IrMn2Al3 (P4/mmm)

IrMn2Al3 was modelled from RuFe2Al3 (P4/mmm) by replacing Fe by Mn, then replacing Ru by Ir.

The geometry is from PBEsol (VASP, 500 eV cutoff) under symmetry constraints. Values from the machine-learned potential SevenNet-0 and r2SCAN (VASP) follow a separate relaxation.

Computing times, on virtual CPUs of a shared Intel Xeon server
Method | k-points | One run
PBEsol (VASP) | 12×12×4 | not given
r2SCAN (VASP) | 12×12×4 | not given
SevenNet-0 | n/a | under 1 s on 1 CPU
PBEsol+DMFT (w2dynamics) | 16×16×6 | 7.5 min on 8 CPUs
One run is the wall time to compute the 6-atom cell from scratch, at fixed geometry with those k-points, plus any analysis of its bands, orbitals and charges, which differs between methods. DMFT's k-points and times are for primitive cells, which can have fewer atoms, and one run covers its bands and all the iterations of its loop.

The formation energy's elemental references include antiferromagnetic fcc Mn. The anisotropy is the energy with the spins across an axis, as a mean over such directions, less that with them along it. Here that axis is the crystal's main axis of symmetry. It is the spin-orbit part alone, with no dipolar or shape energy, for a perfectly ordered crystal at 0 K, from the magnetic force theorem on a finer k-mesh than the one listed (in the first method, 22×22×7). In tests on 17 metals, PBEsol gave the measured sign for 16, but came within a factor of two for only 10. Bulk IrMn2Al3 was computed with parallel spins. At its relaxed geometry under PBEsol, the lower of two antiparallel starts ends within 15 meV per magnetic atom, so the true order is left open.

The crystal is tetragonal, P4/mmm (No. 123), with a = 2.920 Å, c = 8.948 Å. Its sites are Al 1d (1/2, 1/2, 1/2), 2h (1/2, 1/2, 0.172); Mn 2g (0, 0, 0.338); Ir 1a (0, 0, 0).

Property | Method and value
Formation energy (eV/atom) | PBEsol gives −0.463, SevenNet-0 gives −0.502
Spin moment per atom (μB) | PBEsol gives 0.58, r2SCAN gives 0.89
Volume per atom (Å³) | PBEsol gives 12.71, SevenNet-0 gives 13.11
Magnetocrystalline anisotropy (positive for an easy axis), in meV/atom | PBEsol gives 0.025
Magnetocrystalline anisotropy per volume (positive for an easy axis), in MJ/m³ | PBEsol gives 0.31

It has no band gap in PBEsol, and the states at the Fermi level are mainly Mn d. Dynamical mean-field theory (PBEsol+DMFT in w2dynamics; U = 6 eV and J = 0.76 eV on Mn d) describes the paramagnet at 600 K. Such results depend on U and J. The paramagnet is a metal whose quasiparticles are damped, so its mass enhancement is rough. It has a mass enhancement of 3.6 and unscreened d moments of up to 1.8 μB.

At 0 K, SevenNet-0 finds it unstable, with imaginary vibration at the zone centre (down to 116i cm⁻¹).